Relaxed structures: Co3PdNi2

Films of Co3PdNi2 with (110) faces were cut to different thicknesses. Each has the bulk's composition, and bare surfaces. Indices refer to the conventional cell of the ordered crystal (P4/mmm). The in-plane lattice was held at the bulk's, and all atoms relaxed.

The (110) surface of Co3PdNi2 (P4/mmm), 3.5 Å film, spin-polarized, relaxed in r2SCAN:
12
Lattice="10.9434 0 0 0 3.5531 0 0 0 14.7726" pbc="T T F"
Pd 5.472 0 6.388
Ni 1.759 0 6.591
Ni 9.184 0 6.591
Co 0 1.777 6.588
Co 3.512 1.777 6.583
Co 7.432 1.777 6.583
Co 0 0 8.185
Co 3.512 0 8.19
Co 7.432 0 8.19
Ni 1.759 1.777 8.182
Ni 9.184 1.777 8.182
Pd 5.472 1.777 8.384

The (110) surface of Co3PdNi2 (P4/mmm), 3.5 Å film, spin-polarized, relaxed in PBEsol:
12
Lattice="10.6966 0 0 0 3.5452 0 0 0 14.7726" pbc="T T F"
Pd 5.348 0 6.37
Ni 1.724 0 6.593
Ni 8.972 0 6.593
Co 0 1.773 6.623
Co 3.464 1.773 6.656
Co 7.233 1.773 6.656
Co 0 0 8.15
Co 3.464 0 8.117
Co 7.233 0 8.117
Ni 1.724 1.773 8.179
Ni 8.972 1.773 8.179
Pd 5.348 1.773 8.402

The (110) surface of Co3PdNi2 (P4/mmm), 5.3 Å film, spin-polarized, relaxed in r2SCAN:
18
Lattice="10.9434 0 0 0 3.5531 0 0 0 16.5453" pbc="T T F"
Pd 5.472 0 6.281
Ni 1.749 0 6.618
Ni 9.194 0 6.618
Co 0 1.777 6.569
Co 3.467 1.777 6.565
Co 7.476 1.777 6.565
Co 0 0 8.273
Co 3.574 0 8.273
Co 7.37 0 8.273
Ni 1.756 1.777 8.273
Pd 5.472 1.777 8.273
Ni 9.188 1.777 8.273
Ni 1.749 0 9.927
Ni 9.194 0 9.927
Co 0 1.777 9.976
Co 3.467 1.777 9.981
Co 7.476 1.777 9.981
Pd 5.472 0 10.264

The (110) surface of Co3PdNi2 (P4/mmm), 5.3 Å film, spin-polarized, relaxed in PBEsol:
18
Lattice="10.6966 0 0 0 3.5452 0 0 0 16.5453" pbc="T T F"
Pd 5.348 0 6.311
Ni 1.737 0 6.636
Ni 8.96 0 6.636
Co 0 1.773 6.591
Co 3.406 1.773 6.579
Co 7.29 1.773 6.579
Co 0 0 8.273
Co 3.482 0 8.273
Co 7.215 0 8.273
Ni 1.722 1.773 8.273
Pd 5.348 1.773 8.273
Ni 8.974 1.773 8.273
Ni 1.737 0 9.909
Ni 8.96 0 9.909
Co 0 1.773 9.954
Co 3.406 1.773 9.966
Co 7.29 1.773 9.966
Pd 5.348 0 10.235

The (110) surface of Co3PdNi2 (P4/mmm), 7.1 Å film, spin-polarized, relaxed in r2SCAN:
24
Lattice="10.9434 0 0 0 3.5531 0 0 0 18.3179" pbc="T T F"
Pd 5.472 0 6.215
Co 3.458 1.777 6.534
Co 7.485 1.777 6.534
Ni 1.74 0 6.667
Ni 9.203 0 6.667
Co 0 1.777 6.662
Co 3.566 0 8.239
Co 7.377 0 8.239
Pd 5.472 1.777 8.175
Co 0 0 8.302
Ni 1.805 1.777 8.302
Ni 9.138 1.777 8.302
Ni 1.805 0 10.016
Ni 9.138 0 10.016
Co 0 1.777 10.015
Pd 5.472 0 10.143
Co 3.566 1.777 10.079
Co 7.377 1.777 10.079
Co 0 0 11.656
Ni 1.74 1.777 11.651
Ni 9.203 1.777 11.651
Co 3.458 0 11.784
Co 7.485 0 11.784
Pd 5.472 1.777 12.103

The (110) surface of Co3PdNi2 (P4/mmm), 7.1 Å film, spin-polarized, relaxed in PBEsol:
24
Lattice="10.6966 0 0 0 3.5452 0 0 0 18.3179" pbc="T T F"
Pd 5.348 0 6.265
Co 3.377 1.773 6.577
Co 7.32 1.773 6.577
Ni 1.704 0 6.67
Ni 8.993 0 6.67
Co 0 1.773 6.668
Co 3.486 0 8.187
Co 7.21 0 8.187
Pd 5.348 1.773 8.193
Co 0 0 8.276
Ni 1.755 1.773 8.314
Ni 8.942 1.773 8.314
Ni 1.755 0 10.004
Ni 8.942 0 10.004
Co 0 1.773 10.042
Pd 5.348 0 10.125
Co 3.486 1.773 10.131
Co 7.21 1.773 10.131
Ni 1.704 1.773 11.648
Ni 8.993 1.773 11.648
Co 0 0 11.65
Co 3.377 0 11.741
Co 7.32 0 11.741
Pd 5.348 1.773 12.053
